Magnetic moments of AgFeTiO4 (Imma)

The starting structure is that of LiVTiO4 (C2/m), with V replaced by Fe, and Li replaced by Ag.

Method
VASP relaxed the atoms and the lattice in PBE+U, with PBE PAW potentials (O, Ti_pv, Fe_pv, Ag), a 520 eV cutoff, Gaussian smearing of 0.05 eV, U = 5.3 eV on Fe d and 5×5×5 k-points along the computed cell's own vectors. r2SCAN was run once at that geometry, with no U, from the same starting spins. The spins are collinear and spin–orbit coupling is left out, so no moment has an orbital part. An atom's moment is the part within a sphere round it, so the atoms' moments needn't add up to the cell's. In a test, such moments on V to Ni lay typically 0.2 to 0.4 μB from measured ordered moments. In a test, a search of spin orders like the one below ended with antiparallel spins for three in four known antiferromagnets, and with parallel ones for seven in eight ferromagnets.

Computing times, on virtual CPUs of a shared Intel Xeon server
Method | k-points | Work | Runs | Total CPU time
PBE+U (VASP) | 5×5×5 | 1 cell of 14 atoms, relaxed | 7 | 3.2 h
r2SCAN (VASP) | 5×5×5 | 1 cell of 14 atoms, fixed geometry | 1 | 25 min
A total includes any relaxation, mostly from another method's geometry, and further runs for band edges, spin states, other properties or references, whose cells and meshes can differ.

The PBE+U formation energy is against the pure elements, each relaxed by the same method but with no U on Fe. It includes the fitted corrections of Wang et al. (2021) that the Materials Project uses: −0.687 eV for each O and −2.256 eV for each Fe. In a test on known compounds, such values lay typically 0.05 eV per atom from measured enthalpies, and over 0.18 in one case of ten. It doesn't show whether the crystal is stable against other compounds.

Structure
The crystal is orthorhombic (Imma). Its 14-atom cell in JSON:
{"lattice_angstrom": [[5.3778, -3.1628, -0.023], [5.3778, 3.1628, -0.023], [-3.488, 0.0, 5.0578]], "species": ["O", "O", "O", "O", "O", "O", "O", "O", "Ti", "Ti", "Fe", "Fe", "Ag", "Ag"], "fractional": [[0.2174, 0.8091, 0.2633], [0.8091, 0.2174, 0.2633], [0.1909, 0.7826, 0.7367], [0.7826, 0.1909, 0.7367], [0.2235, 0.2235, 0.2612], [0.2235, 0.2235, 0.6859], [0.7765, 0.7765, 0.7388], [0.7765, 0.7765, 0.3141], [0.0, 0.0, 0.0], [0.0, 0.0, 0.5], [0.5, 0.0, 0.5], [0.0, 0.5, 0.5], [0.3794, 0.3794, 0.1294], [0.6206, 0.6206, 0.8706]]}

Spin moments in μB, in the same order of atoms:
PBE+U: 0.08 −0.08 −0.08 0.08 0.00 0.00 0.00 0.00 0.00 0.00 4.25 −4.25 0.00 0.00
r2SCAN: 0.09 −0.09 −0.09 0.09 0.00 0.00 0.00 0.00 0.00 0.00 4.06 −4.06 0.00 0.00

Results
Property | Method and value
Net spin moment of the 14-atom cell | PBE+U gives 0.00 μB, r2SCAN gives 0.00 μB
Formation energy | PBE+U gives −2.082 eV/atom
Volume | PBE+U gives 12.25 Å³ per atom

In PBE+U the state given has antiparallel spins that cancel, and a gap at the computed k-points. Its spins started with sizes of 5 μB on Fe. The crystal was first relaxed from a start with parallel spins, and two other patterns of signs were then tried at that geometry. The lower lay 22 meV per atom of Fe below the first state, so it was relaxed in its turn and is the one given. The first had parallel spins, with a net moment of 10.00 μB for this cell. An order that wasn't tried may lie lower. The relaxation kept the symmetry of the atoms and their starting spins. Any distortions of under 0.02 Å were then averaged out. The crystal started in the space group C2/m and ended in Imma. That change may belong to this one state at 0 K, and need not be seen in a sample.